Monoclinic Mg2SiGeO6 from first principles

Mg2SiGeO6 was modelled from MgSiO3 (Cmcm) by replacing 50% of the Si by Ge in an ordered pattern.

Our DFT code relaxed the cell in HSE06, with our DFT code's soft PAW datasets, plane waves to 420 eV, Gaussian smearing of 0.02 eV. That geometry also served for G0W0@r2SCAN (VASP) and RPA@r2SCAN (VASP). A copy was also relaxed with r2SCAN (our DFT code).

Computing times, on virtual CPUs of a shared AMD EPYC server
Method | k-points | One run
HSE06 (our DFT code) | 10×10×4 | 50 s on 4 CPUs
r2SCAN (our DFT code) | 10×10×4 | 58 s on 1 CPU
rSCAN (VASP) | 10×10×4 | not given
TASK (VASP) | 10×10×4 | not given
revPBE0 (our DFT code) | 6×6×3 | 58 s on 1 CPU
G0W0@r2SCAN (VASP) | 6×6×2 | not given
evGW@r2SCAN (VASP) | 5×5×2 | not given
RPA@r2SCAN (VASP) | n/a | not given
G0W0+BSE (VASP) | 10×10×4 | not given
One run is the wall time to compute the 10-atom cell from scratch, at fixed geometry with those k-points, plus any analysis of its bands, orbitals and charges, which differs between methods. Semilocal runs correct the energies, forces and stresses of revPBE0 (our DFT code) for a coarse k-mesh, and a single run's time leaves them out. The time of a method with +BSE in its name includes its semilocal bands and screening, but not the run whose gap it borrows. The RPA's time for a cell covers about twenty starts of its program, on the primitive cell and several k-meshes, which count as one run.

The G0W0@r2SCAN gap is rough, as its basis and k-mesh aren't fully converged. The RPA's numerical error is about 5 meV per atom in a crystal with a clear gap and 15 in one without, or at times three times that, so it doesn't resolve smaller differences.

The crystal is monoclinic, C2/m (No. 12), with a = 9.213 Å, b = 2.743 Å, c = 6.791 Å, β = 91.5°. Its sites are O 4i (0.078, 0, 0.742), 4i (0.376, 0, 0.555), 4i (0.633, 0, 0.062); Mg 4i (0.261, 0, 0.259); Ge 2a (0, 0, 0); Si 2c (0, 0, 1/2). Mg has 8 O at 2.02 to 2.42 Å; Si has 6 O at 1.77 to 1.83 Å; Ge has 6 O at 1.88 to 1.91 Å.

At 0 K, HSE06 finds no imaginary vibration at the zone centre. Its HSE06 energy of mixing from MgSiO3 and MgGeO3 in the Cmcm structure is +9 meV/atom. In RPA@r2SCAN (VASP), at the HSE06 geometry, this crystal's energy of mixing from MgSiO3 and MgGeO3 in the Cmcm structure is 9.3 meV/atom.

Property | Method and value
Band gap (eV) | HSE06 gives 5.72, G0W0@r2SCAN gives 6.67, r2SCAN gives 4.57
Formation energy (eV/atom) | HSE06 gives −2.364, r2SCAN gives −2.507, RPA@r2SCAN gives −2.583
Volume per atom (Å³) | HSE06 gives 8.58, r2SCAN gives 8.61
Harmonic-mean electron mass (m_e) | r2SCAN gives 0.376

evGW@r2SCAN tends to overestimate gaps. The self-consistent evGW@r2SCAN in the program VASP gives a band gap of 7.17 eV. Excitons were added by the Bethe-Salpeter equation (G0W0+BSE, in VASP), on PBEsol bands moved rigidly to the gap of G0W0@r2SCAN. The equation's k-mesh and limited bands can put its refractive index 5% off, or 10% near the absorption edge. Too narrow a borrowed gap puts the excitons too low by as much, and an index too high. In G0W0+BSE, the mean refractive index at 589 nm is 1.84.